Crystal record: VMo2NbO8 (Cmm2)

This crystal was modelled from VTa2NbO8 (Cmm2; itself made from TaO2 by substitution) by replacing Ta by Mo.

How was it computed?
Structure relaxed by PBE in the program VASP. Also run on that structure: r2SCAN+rVV10 (VASP). Relaxed separately: the machine-learned potential CHGNet 0.3.0.

Computing times, on virtual CPUs of a shared server
Method | k-points | One run
PBE (VASP) | 7×7×5 | 1.8 min on 4 CPUs
r2SCAN+rVV10 (VASP) | 7×7×5 | 6.5 min on 6 CPUs
CHGNet 0.3.0 | n/a | under 1 s on 1 CPU
One run is the wall time to compute the 12-atom cell from scratch, at fixed geometry with those k-points, plus any analysis of its bands, orbitals and charges, which differs between methods.

The density of states is a broadened average over interpolated bands, and can be 20% or more from the value at the Fermi level itself.

Where are the atoms?
{"space_group": "Cmm2 (No. 35)", "abc_angstrom": [6.813, 6.833, 5.706], "angles": [90, 90, 90], "sites": [["O", "4e", 0, 0.292, 0.7605], ["O", "4d", 0.2151, 0, 0.9959], ["O", "4e", 0, 0.2764, 0.2542], ["O", "4d", 0.1992, 0, 0.4966], ["V", "2a", 0, 0, 0.2178], ["Nb", "2b", 0, 0.5, 0.4833], ["Mo", "2a", 0, 0, 0.7615], ["Mo", "2b", 0, 0.5, 0.0231]]}

What does the calculation predict?
Property | Method and value
Formation energy (eV/atom) | PBE gives −2.193
Volume per atom (Å³) | PBE gives 11.07, CHGNet 0.3.0 gives 11.88
Density of states within 0.4 eV of E_F (states/eV per atom) | PBE gives 0.45, r2SCAN+rVV10 gives 0.40

It has no band gap in PBE, and the states at the Fermi level are mainly Mo d and V d.

What is known of its stability?
At 0 K, CHGNet 0.3.0 finds it unstable, with imaginary vibration at the zone centre (down to 106i cm⁻¹).